Computed properties of SrCa2LaIr (P4/mmm)

SrCa2LaIr was built from SrCa2LaNi (P4/mmm) by replacing Ni by Ir.

How was it computed?
The geometry is from r2SCAN (our DFT code, 500 eV cutoff) under symmetry constraints. Values from the hybrid HSE06 (our DFT code) follow a separate relaxation.

Computing times, on virtual CPUs of a shared AMD EPYC server
Method | k-points | One run
r2SCAN (our DFT code) | 7×7×7 | 42 s on 1 CPU
MS-B86bl (VASP) | 7×7×7 | not given
r2SCAN+rVV10 (our DFT code) | 7×7×7 | 28 s on 1 CPU
HISS (our DFT code) | 6×6×6 | 55 s on 4 CPUs
HSE06 (our DFT code) | 6×6×6 | 59 s on 4 CPUs
One run is the wall time to compute the 5-atom cell from scratch, at fixed geometry with those k-points, plus any analysis of its bands, orbitals and charges, which differs between methods.

The plasma energy is the unscreened one, from the bands' slopes on the Fermi surface, which was sampled on a fine grid of its own, and not on the k-mesh. It is not the plasmon's energy, which is shifted by transitions between bands. Among metals that have been measured, Drude fits to optical data mostly come within 10% of such values for simple and noble metals. They are up to about 40% lower for transition metals and their compounds, and lower still for strongly correlated ones. The mean over directions is a root mean square. Spin-orbit coupling can matter with Ir: in tests on metals with 5d elements, it lowered the plasma energy by 5% typically and 17% at most. The product ρλ of resistivity and mean free path follows from the Fermi surface alone, which was sampled on a fine grid of its own, and not on the k-mesh. It assumes one mean free path λ for all electrons, and gives neither ρ nor λ by itself. The smaller it is, the less resistivity a thin film's or wire's surfaces add. As a guide to real films it is rough: among metals that have been measured, fits to resistivity against thickness match it for some, and are larger for most, at times tenfold. The mean over directions is a harmonic one. Spin-orbit coupling can matter with Ir: in tests on W and Pt, it raised ρλ by 10 to 25%. HSE06 tends to make a metal's bands too wide and its moments too large, so a GGA is often nearer to measurement.

Where are the atoms?
The crystal is tetragonal (P4/mmm). Its primitive cell in extended XYZ format, in Å:
5
Lattice="5.7896 0 0 0 5.7896 0 0 0 5.5171" pbc="T T T"
Ca 0 2.895 2.759
Ca 2.895 0 2.759
Ir 2.895 2.895 2.759
Sr 0 0 0
La 2.895 2.895 0

What does the calculation predict?
Property | r2SCAN | HSE06
Formation energy (eV/atom) | −0.326 | −0.302
Volume per atom (Å³) | 36.99 | 37.37
Drude plasma energy (mean over directions), in eV | 3.04 | n/a
Resistivity times mean free path, ρλ (mean over directions), in 10⁻¹⁶ Ω m² | 23.6 | n/a

It has no band gap in r2SCAN. It has none in HISS or HSE06 either. LDA in the program VASP disagrees on the volume per atom, giving 34.19 Å³.

What is known of its stability?
At 0 K, PBEsol in our DFT code finds an imaginary vibration in a supercell of 40 atoms, which may only come from too few k-points, though HSE06 finds no imaginary vibration at the zone centre.